Relaxed structures: HgZn3S4

One point defect at a time was put into strained HgZn3S4: Zn vacancy (site 1 of 2); Hg vacancy. The perfect cell has 32 atoms. Its lattice was held, and the atoms relaxed.

A neutral Zn vacancy (site 1 of 2) in HgZn3S4 (P-4m2), under +1.2% of biaxial strain in the (001) plane (on the ordered crystal's own axes), 32-atom cell, relaxed in PBEsol:
{"group": "Imm2", "cell": {"a": 7.806, "b": 7.806, "c": 21.823}, "sites": [["Hg", "8e", 0.2373, 0.2506, 0.0029], ["S", "4c", 0.246, 0, 0.1877], ["S", "4c", 0.2496, 0.5, 0.4275], ["S", "4c", 0.2497, 0.5, 0.9273], ["S", "4c", 0.2498, 0.5, 0.1908], ["S", "4d", 0, 0.2422, 0.0776], ["S", "4d", 0, 0.2497, 0.3084], ["S", "4d", 0, 0.2498, 0.8085], ["S", "4d", 0, 0.2511, 0.5725], ["Zn", "2a", 0, 0, 0.3679], ["Zn", "2a", 0, 0, 0.6312], ["Zn", "2a", 0, 0, 0.868], ["Zn", "2b", 0, 0.5, 0.1296], ["Zn", "2b", 0, 0.5, 0.3677], ["Zn", "2b", 0, 0.5, 0.6348], ["Zn", "2b", 0, 0.5, 0.8676], ["Zn", "8e", 0.2499, 0.243, 0.2473]]}

A neutral Hg vacancy in HgZn3S4 (P-4m2), under +1.2% of biaxial strain in the (001) plane (on the ordered crystal's own axes), 32-atom cell, spin-polarized, relaxed in PBEsol:
{"group": "I-4m2", "cell": {"a": 7.806, "c": 21.823}, "sites": [["Hg", "2b", 0, 0, 0.5], ["Hg", "4f", 0, 0.5, 0.0071], ["S", "8i", 0, 0.2304, 0.069], ["S", "8i", 0, 0.2492, 0.8088], ["S", "8i", 0, 0.2514, 0.3108], ["S", "8i", 0, 0.2541, 0.5726], ["Zn", "2c", 0, 0.5, 0.25], ["Zn", "2d", 0, 0.5, 0.75], ["Zn", "4e", 0, 0, 0.2515], ["Zn", "16j", 0.2421, 0.2478, 0.1292]]}
